Relaxed structures: Ni2Ge

In Ni2Ge, every Ni atom was replaced by Co, Pd or Pt. Each began in the structure of Ni2Ge, and the atoms and the lattice relaxed within its symmetry.

Pd2Ge (Pnma), relaxed in PBEsol (VASP):
{"group": "Pnma", "cell": {"a": 6.39, "b": 3.719, "c": 7.505}, "sites": [["Ge", "4c", 0.2489, 0.75, 0.1265], ["Pd", "4c", 0.0348, 0.75, 0.8374], ["Pd", "4c", 0.1394, 0.75, 0.4318]]}

Pt2Ge (Pnma), relaxed in PBEsol (VASP):
{"group": "Pnma", "cell": {"a": 6.723, "b": 3.397, "c": 8.049}, "sites": [["Ge", "4c", 0.2476, 0.75, 0.1149], ["Pt", "4c", 0.047, 0.75, 0.8546], ["Pt", "4c", 0.1126, 0.75, 0.3954]]}

Pt2Ge (Pnma), held on the lattice of Ni2Ge, relaxed in PBEsol (VASP):
{"group": "Pnma", "cell": {"a": 5.048, "b": 3.791, "c": 7.186}, "sites": [["Ge", "4c", 0.2, 0.75, 0.109], ["Pt", "4c", 0.041, 0.75, 0.7977], ["Pt", "4c", 0.1627, 0.75, 0.4336]]}
